Relaxed structures: PtNi3Ti2Si2

A uniaxial stress strained PtNi3Ti2Si2 along [001]. Positive strain is tensile. Indices refer to the conventional cell of the ordered crystal (Pm). The atoms and the rest of the lattice relaxed, so that the only stress is the imposed one.

PtNi3Ti2Si2 (Pm), -1.2% uniaxial strain along [001], relaxed in PBE (Quantum ESPRESSO):
{"group": "Pm", "cell": {"a": 4.79, "b": 4.06, "c": 5.44, "beta": 95.54}, "sites": [["Ni", "1a", 0.0677, 0, 0.8705], ["Ni", "1a", 0.5804, 0, 0.6613], ["Ni", "1b", 0.9359, 0.5, 0.1131], ["Pt", "1b", 0.4707, 0.5, 0.3366], ["Si", "1a", 0.6269, 0, 0.1013], ["Si", "1b", 0.858, 0.5, 0.6654], ["Ti", "1a", 0.1, 0, 0.4069], ["Ti", "1b", 0.3604, 0.5, 0.8449]]}

PtNi3Ti2Si2 (Pm), +1.2% uniaxial strain along [001], relaxed in PBE (Quantum ESPRESSO):
{"group": "Pm", "cell": {"a": 4.72, "b": 4.049, "c": 5.572, "beta": 96.4}, "sites": [["Ni", "1a", 0.0775, 0, 0.8741], ["Ni", "1a", 0.5811, 0, 0.6633], ["Ni", "1b", 0.931, 0.5, 0.102], ["Pt", "1b", 0.4719, 0.5, 0.3366], ["Si", "1a", 0.6227, 0, 0.1006], ["Si", "1b", 0.8583, 0.5, 0.6664], ["Ti", "1a", 0.0919, 0, 0.4115], ["Ti", "1b", 0.3655, 0.5, 0.8455]]}

PtNi3Ti2Si2 (Pm), +2.4% uniaxial strain along [001], relaxed in PBE (Quantum ESPRESSO):
{"group": "Pm", "cell": {"a": 4.695, "b": 4.04, "c": 5.638, "beta": 96.68}, "sites": [["Ni", "1a", 0.08, 0, 0.8746], ["Ni", "1a", 0.5804, 0, 0.6641], ["Ni", "1b", 0.9298, 0.5, 0.0983], ["Pt", "1b", 0.4731, 0.5, 0.3365], ["Si", "1a", 0.6217, 0, 0.1004], ["Si", "1b", 0.8583, 0.5, 0.6666], ["Ti", "1a", 0.089, 0, 0.4131], ["Ti", "1b", 0.3676, 0.5, 0.8463]]}

PtNi3Ti2Si2 (Pm), +2.4% uniaxial strain along [001], other dimensions held, relaxed in PBE (Quantum ESPRESSO):
{"group": "Pm", "cell": {"a": 4.752, "b": 4.056, "c": 5.638, "beta": 96.17}, "sites": [["Ni", "1a", 0.0742, 0, 0.87], ["Ni", "1a", 0.578, 0, 0.666], ["Ni", "1b", 0.9329, 0.5, 0.101], ["Pt", "1b", 0.4741, 0.5, 0.3368], ["Si", "1a", 0.6266, 0, 0.1003], ["Si", "1b", 0.8566, 0.5, 0.6667], ["Ti", "1a", 0.0934, 0, 0.4114], ["Ti", "1b", 0.3642, 0.5, 0.8479]]}
